Computed properties of LuRe6Sn6 (P6/mmm)

The starting structure is that of LuMn6Sn6 (P6/mmm), with Mn replaced by Re.

Method
VASP relaxed the cell in PBEsol, with PBE PAW potentials (Sn_d, Lu_3, Re), a 450 eV cutoff, Gaussian smearing of 0.1 eV. A copy was also relaxed with the machine-learned potential PET-OMAD-S.

Computing times, on virtual CPUs of a shared server
Method | k-points | One run
PBEsol (VASP) | 6×6×3 | 2.8 min on 2 CPUs
PET-OMAD-S | n/a | under 1 s on 1 CPU
One run is the wall time to compute the 13-atom cell from scratch, at fixed geometry with those k-points, plus any analysis of its bands, orbitals and charges, which differs between methods.

A machine-learned potential finds that this structure, once disturbed, distorts and gains at least 6 meV per atom. The density of states is a broadened average over interpolated bands, and can be 20% or more from the value at the Fermi level itself.

Structure
{"space_group": "P6/mmm (No. 191)", "abc_angstrom": [5.464, 5.464, 9.276], "angles": [90, 90, 120], "sites": [["Sn", "2c", 0.3333, 0.6667, 0], ["Sn", "2d", 0.3333, 0.6667, 0.5], ["Sn", "2e", 0, 0, 0.3431], ["Lu", "1a", 0, 0, 0], ["Re", "6i", 0, 0.5, 0.2464]]}

Stability
At 0 K, PET-OMAD-S finds it unstable, with imaginary vibration at the zone centre (down to 41i cm⁻¹). In PBEsol it is unstable against its elements.

Properties
Property | PBEsol | PET-OMAD-S
Formation energy (eV/atom) | 0.208 | 0.237
Volume per atom (Å³) | 18.45 | 18.40
Density of states within 0.4 eV of E_F (states/eV per atom) | 0.80 | n/a

It has no band gap in PBEsol, and the states at the Fermi level are mainly Re d.